Relaxed structures: Hf2NbSnS8

A uniaxial stress strained Hf2NbSnS8 along [001]. Positive strain is tensile. Indices refer to the conventional cell of the ordered crystal (P2/m). The atoms and the rest of the lattice relaxed, so that the only stress is the imposed one.

Hf2NbSnS8 (P2/m), relaxed in rVV10:
{"group": "P2/m", "cell": {"a": 5.83, "b": 3.609, "c": 12.762, "beta": 90.02}, "sites": [["Hf", "2n", 0.0133, 0.5, 0.7567], ["Nb", "1a", 0, 0, 0], ["S", "2m", 0.2484, 0, 0.1594], ["S", "2m", 0.2616, 0, 0.6763], ["S", "2n", 0.2503, 0.5, 0.4074], ["S", "2n", 0.2547, 0.5, 0.9254], ["Sn", "1c", 0, 0, 0.5]]}

Hf2NbSnS8 (P2/m), relaxed in HSE06+D3(BJ):
{"group": "P2/m", "cell": {"a": 5.661, "b": 3.517, "c": 12.366, "beta": 90.16}, "sites": [["Hf", "2n", 0.0113, 0.5, 0.243], ["Nb", "1a", 0, 0, 0], ["S", "2m", 0.2576, 0, 0.8399], ["S", "2m", 0.265, 0, 0.328], ["S", "2n", 0.2527, 0.5, 0.5887], ["S", "2n", 0.2598, 0.5, 0.0744], ["Sn", "1c", 0, 0, 0.5]]}

Hf2NbSnS8 (P2/m), -2% uniaxial strain along [001], relaxed in r2SCAN+D3(BJ):
{"group": "P2/m", "cell": {"a": 5.894, "b": 3.574, "c": 12.275, "beta": 90.5}, "sites": [["Hf", "2n", 0.0124, 0.5, 0.2438], ["Nb", "1a", 0, 0, 0], ["S", "2m", 0.2461, 0, 0.8384], ["S", "2m", 0.2569, 0, 0.3284], ["S", "2n", 0.2452, 0.5, 0.5893], ["S", "2n", 0.2514, 0.5, 0.0755], ["Sn", "1c", 0, 0, 0.5]]}

Hf2NbSnS8 (P2/m), -2% uniaxial strain along [001], relaxed in rVV10:
{"group": "P2/m", "cell": {"a": 5.864, "b": 3.622, "c": 12.506, "beta": 90.36}, "sites": [["Hf", "2n", 0.0138, 0.5, 0.2434], ["Nb", "1a", 0, 0, 0], ["S", "2m", 0.2489, 0, 0.8393], ["S", "2m", 0.2624, 0, 0.3252], ["S", "2n", 0.2508, 0.5, 0.592], ["S", "2n", 0.2555, 0.5, 0.0746], ["Sn", "1c", 0, 0, 0.5]]}

Hf2NbSnS8 (P2/m), -2% uniaxial strain along [001], relaxed in HSE06+D3(BJ):
{"group": "P2/m", "cell": {"a": 5.685, "b": 3.531, "c": 12.119, "beta": 90.76}, "sites": [["Hf", "2n", 0.0099, 0.5, 0.2433], ["Nb", "1a", 0, 0, 0], ["S", "2m", 0.2593, 0, 0.8395], ["S", "2m", 0.2655, 0, 0.3288], ["S", "2n", 0.2546, 0.5, 0.5888], ["S", "2n", 0.26, 0.5, 0.0747], ["Sn", "1c", 0, 0, 0.5]]}

Hf2NbSnS8 (P2/m), -1% uniaxial strain along [001], relaxed in r2SCAN+D3(BJ):
{"group": "P2/m", "cell": {"a": 5.879, "b": 3.567, "c": 12.401, "beta": 90.27}, "sites": [["Hf", "2n", 0.0127, 0.5, 0.2436], ["Nb", "1a", 0, 0, 0], ["S", "2m", 0.2456, 0, 0.8387], ["S", "2m", 0.2564, 0, 0.3279], ["S", "2n", 0.2444, 0.5, 0.5893], ["S", "2n", 0.2511, 0.5, 0.0755], ["Sn", "1c", 0, 0, 0.5]]}

Hf2NbSnS8 (P2/m), -1% uniaxial strain along [001], relaxed in rVV10:
{"group": "P2/m", "cell": {"a": 5.847, "b": 3.615, "c": 12.634, "beta": 90.16}, "sites": [["Hf", "2n", 0.0136, 0.5, 0.2433], ["Nb", "1a", 0, 0, 0], ["S", "2m", 0.2487, 0, 0.8399], ["S", "2m", 0.262, 0, 0.3245], ["S", "2n", 0.2505, 0.5, 0.5923], ["S", "2n", 0.2551, 0.5, 0.0746], ["Sn", "1c", 0, 0, 0.5]]}

Hf2NbSnS8 (P2/m), -1% uniaxial strain along [001], relaxed in HSE06+D3(BJ):
{"group": "P2/m", "cell": {"a": 5.674, "b": 3.523, "c": 12.242, "beta": 90.43}, "sites": [["Hf", "2n", 0.0106, 0.5, 0.2431], ["Nb", "1a", 0, 0, 0], ["S", "2m", 0.2585, 0, 0.8396], ["S", "2m", 0.2653, 0, 0.3283], ["S", "2n", 0.2535, 0.5, 0.5887], ["S", "2n", 0.2599, 0.5, 0.0744], ["Sn", "1c", 0, 0, 0.5]]}

Hf2NbSnS8 (P2/m), +1% uniaxial strain along [001], relaxed in r2SCAN+D3(BJ):
{"group": "P2/m", "cell": {"a": 5.85, "b": 3.555, "c": 12.651, "beta": 90.1}, "sites": [["Hf", "2n", 0.0132, 0.5, 0.7567], ["Nb", "1a", 0, 0, 0], ["S", "2m", 0.2448, 0, 0.1604], ["S", "2m", 0.2555, 0, 0.673], ["S", "2n", 0.243, 0.5, 0.4105], ["S", "2n", 0.2505, 0.5, 0.9246], ["Sn", "1c", 0, 0, 0.5]]}

Hf2NbSnS8 (P2/m), +1% uniaxial strain along [001], relaxed in rVV10:
{"group": "P2/m", "cell": {"a": 5.812, "b": 3.604, "c": 12.889, "beta": 90.18}, "sites": [["Hf", "2n", 0.0128, 0.5, 0.7566], ["Nb", "1a", 0, 0, 0], ["S", "2m", 0.2483, 0, 0.1587], ["S", "2m", 0.2612, 0, 0.6772], ["S", "2n", 0.2502, 0.5, 0.407], ["S", "2n", 0.2543, 0.5, 0.9254], ["Sn", "1c", 0, 0, 0.5]]}

Hf2NbSnS8 (P2/m), +1% uniaxial strain along [001], relaxed in HSE06+D3(BJ):
{"group": "P2/m", "cell": {"a": 5.649, "b": 3.51, "c": 12.489, "beta": 90.05}, "sites": [["Hf", "2n", 0.0123, 0.5, 0.7573], ["Nb", "1a", 0, 0, 0], ["S", "2m", 0.2565, 0, 0.1597], ["S", "2m", 0.2648, 0, 0.6724], ["S", "2n", 0.2515, 0.5, 0.4112], ["S", "2n", 0.2598, 0.5, 0.9255], ["Sn", "1c", 0, 0, 0.5]]}

Hf2NbSnS8 (P2/m), +2% uniaxial strain along [001], relaxed in r2SCAN+D3(BJ):
{"group": "P2/m", "cell": {"a": 5.835, "b": 3.549, "c": 12.776, "beta": 90.23}, "sites": [["Hf", "2n", 0.0134, 0.5, 0.7568], ["Nb", "1a", 0, 0, 0], ["S", "2m", 0.2443, 0, 0.1599], ["S", "2m", 0.2551, 0, 0.6735], ["S", "2n", 0.2423, 0.5, 0.4103], ["S", "2n", 0.2502, 0.5, 0.9245], ["Sn", "1c", 0, 0, 0.5]]}

Hf2NbSnS8 (P2/m), +2% uniaxial strain along [001], relaxed in rVV10:
{"group": "P2/m", "cell": {"a": 5.796, "b": 3.599, "c": 13.017, "beta": 90.31}, "sites": [["Hf", "2n", 0.0123, 0.5, 0.7565], ["Nb", "1a", 0, 0, 0], ["S", "2m", 0.248, 0, 0.1579], ["S", "2m", 0.2608, 0, 0.6782], ["S", "2n", 0.2501, 0.5, 0.4064], ["S", "2n", 0.2538, 0.5, 0.9253], ["Sn", "1c", 0, 0, 0.5]]}

Hf2NbSnS8 (P2/m), +2% uniaxial strain along [001], relaxed in HSE06+D3(BJ):
{"group": "P2/m", "cell": {"a": 5.636, "b": 3.505, "c": 12.613, "beta": 90.23}, "sites": [["Hf", "2n", 0.0131, 0.5, 0.7575], ["Nb", "1a", 0, 0, 0], ["S", "2m", 0.2556, 0, 0.1593], ["S", "2m", 0.2645, 0, 0.6727], ["S", "2n", 0.2504, 0.5, 0.4111], ["S", "2n", 0.2596, 0.5, 0.9254], ["Sn", "1c", 0, 0, 0.5]]}

Hf2NbSnS8 (P2/m), +2% uniaxial strain along [001], other dimensions held, relaxed in r2SCAN+D3(BJ):
{"group": "P2/m", "cell": {"a": 5.864, "b": 3.561, "c": 12.776, "beta": 90.08}, "sites": [["Hf", "2n", 0.0137, 0.5, 0.2432], ["Nb", "1a", 0, 0, 0], ["S", "2m", 0.2426, 0, 0.8405], ["S", "2m", 0.2538, 0, 0.327], ["S", "2n", 0.2408, 0.5, 0.5903], ["S", "2n", 0.2487, 0.5, 0.0759], ["Sn", "1c", 0, 0, 0.5]]}

Hf2NbSnS8 (P2/m), +2% uniaxial strain along [001], other dimensions held, relaxed in rVV10:
{"group": "P2/m", "cell": {"a": 5.83, "b": 3.609, "c": 13.017, "beta": 90.02}, "sites": [["Hf", "2n", 0.0129, 0.5, 0.7564], ["Nb", "1a", 0, 0, 0], ["S", "2m", 0.2459, 0, 0.1575], ["S", "2m", 0.2597, 0, 0.6778], ["S", "2n", 0.2483, 0.5, 0.4057], ["S", "2n", 0.2523, 0.5, 0.925], ["Sn", "1c", 0, 0, 0.5]]}

Hf2NbSnS8 (P2/m), +2% uniaxial strain along [001], other dimensions held, relaxed in HSE06+D3(BJ):
{"group": "P2/m", "cell": {"a": 5.662, "b": 3.517, "c": 12.613, "beta": 90.15}, "sites": [["Hf", "2n", 0.0131, 0.5, 0.2426], ["Nb", "1a", 0, 0, 0], ["S", "2m", 0.2541, 0, 0.8412], ["S", "2m", 0.2633, 0, 0.3279], ["S", "2n", 0.2493, 0.5, 0.5894], ["S", "2n", 0.2581, 0.5, 0.0751], ["Sn", "1c", 0, 0, 0.5]]}
